Relaxed structures: V5Mo4

One point defect at a time was put into V5Mo4: Mo-on-V antisite (next to 4 Mo and 4 V); N interstitial. The perfect cell has 27 atoms. Its lattice was held, and the atoms relaxed.

A neutral Mo-on-V antisite (next to 4 Mo and 4 V) in V5Mo4 (I4/mmm), 27-atom cell, relaxed in r2SCAN:
{"group": "Imm2", "cell": {"a": 9.154, "b": 9.16, "c": 9.154}, "sites": [["Mo", "2a", 0, 0, 0.6622], ["Mo", "4c", 0.1649, 0.5, 0.167], ["Mo", "4c", 0.1666, 0.5, 0.8336], ["Mo", "8e", 0.1666, 0.1667, 0.1666], ["Mo", "8e", 0.1674, 0.1673, 0.8342], ["V", "2a", 0, 0, 0.0013], ["V", "2a", 0, 0, 0.3324], ["V", "4c", 0.1649, 0.5, 0.5002], ["V", "4d", 0, 0.3331, 0.3354], ["V", "4d", 0, 0.3333, 0.0001], ["V", "4d", 0, 0.3354, 0.6653], ["V", "8e", 0.1654, 0.1672, 0.4995]]}

A neutral Mo-on-V antisite (next to 4 Mo and 4 V) in V5Mo4 (I4/mmm), 27-atom cell, relaxed in PBEsol:
{"group": "Imm2", "cell": {"a": 9.088, "b": 9.099, "c": 9.088}, "sites": [["Mo", "2a", 0, 0, 0.6621], ["Mo", "4c", 0.1648, 0.5, 0.1667], ["Mo", "4c", 0.1663, 0.5, 0.8338], ["Mo", "8e", 0.1663, 0.1666, 0.1664], ["Mo", "8e", 0.1672, 0.1674, 0.8345], ["V", "2a", 0, 0, 0.0012], ["V", "2a", 0, 0, 0.3331], ["V", "4c", 0.1644, 0.5, 0.5002], ["V", "4d", 0, 0.3331, 0.3358], ["V", "4d", 0, 0.3333, 0.0001], ["V", "4d", 0, 0.335, 0.6648], ["V", "8e", 0.165, 0.1673, 0.4993]]}

A neutral N interstitial in V5Mo4 (I4/mmm), 27-atom cell, relaxed in r2SCAN:
{"group": "Imm2", "cell": {"a": 9.154, "b": 9.16, "c": 9.154}, "sites": [["Mo", "4c", 0.1631, 0, 0.8332], ["Mo", "4c", 0.1661, 0, 0.1689], ["Mo", "8e", 0.1659, 0.3319, 0.1703], ["Mo", "8e", 0.1694, 0.3355, 0.8397], ["N", "2a", 0, 0, 0.6614], ["V", "2b", 0, 0.5, 0.004], ["V", "2b", 0, 0.5, 0.3375], ["V", "2b", 0, 0.5, 0.6681], ["V", "4c", 0.161, 0, 0.5068], ["V", "4d", 0, 0.1683, 0.3363], ["V", "4d", 0, 0.1684, 0.0038], ["V", "4d", 0, 0.2017, 0.6675], ["V", "8e", 0.168, 0.3372, 0.5011]]}

A neutral N interstitial in V5Mo4 (I4/mmm), 27-atom cell, relaxed in PBEsol:
{"group": "Imm2", "cell": {"a": 9.088, "b": 9.099, "c": 9.088}, "sites": [["Mo", "4c", 0.1628, 0, 0.8331], ["Mo", "4c", 0.1657, 0, 0.1687], ["Mo", "8e", 0.1658, 0.3318, 0.1701], ["Mo", "8e", 0.1694, 0.3356, 0.84], ["N", "2a", 0, 0, 0.6618], ["V", "2b", 0, 0.5, 0.0042], ["V", "2b", 0, 0.5, 0.338], ["V", "2b", 0, 0.5, 0.6677], ["V", "4c", 0.1609, 0, 0.5066], ["V", "4d", 0, 0.1684, 0.0038], ["V", "4d", 0, 0.1684, 0.337], ["V", "4d", 0, 0.2021, 0.6671], ["V", "8e", 0.1675, 0.337, 0.501]]}
